MoVS3Te (Pm)

The starting structure is that of MoS2 (P6_3/mmc), with 1/2 of the Mo replaced by V and 1/4 of the S replaced by Te in one ordered arrangement.

Structure relaxed by PBE+D3(BJ) in the program VASP. Also run on that structure: r2SCAN (VASP).

Computing times, on virtual CPUs of a shared server
Method | k-points | One run
PBE+D3(BJ) (VASP) | 6×10×3 | 5 min on 16 CPUs
r2SCAN (VASP) | 6×10×3 | 9.8 min on 16 CPUs
One run is the wall time to compute the 12-atom cell from scratch, at fixed geometry with those k-points, plus any analysis of its bands, orbitals and charges, which differs between methods.

The density of states is a broadened average over interpolated bands, and can be 20% or more from the value at the Fermi level itself. The orbitals' densities at the program's own Fermi level add up to more than the PBE+D3(BJ) density of states. Two such values in three are over 10% too low, and some by half. The formation energy's elemental references include the S8 molecule. The spins were started parallel, and another order may lie lower.

Method | Formation energy (eV/atom) | Spin moment per atom (μB) | Volume per atom (Å³) | Density of states within 0.4 eV of E_F (states/eV per atom)
PBE+D3(BJ) | −0.795 | 0.03 | 18.57 | 0.51
r2SCAN | n/a | 0.12 | n/a | 0.39

It has no band gap in PBE+D3(BJ), and the states at the Fermi level are mainly V d and Mo d.

The crystal is monoclinic (Pm). Its primitive cell in extended XYZ format, in Å:
12
Lattice="5.5971 0 0.032 0 3.2122 0 0.0779 0 12.3948" pbc="T T T"
S 0.99 1.606 7.744
S 0.975 1.606 10.727
S 1.893 0 1.621
S 3.703 0 7.81
S 4.764 1.606 4.549
S 4.766 1.606 1.507
V 0.952 1.606 2.985
V 1.829 0 9.23
Mo 3.843 0 3.029
Mo 4.722 1.606 9.246
Te 1.917 0 4.951
Te 3.695 0 11.162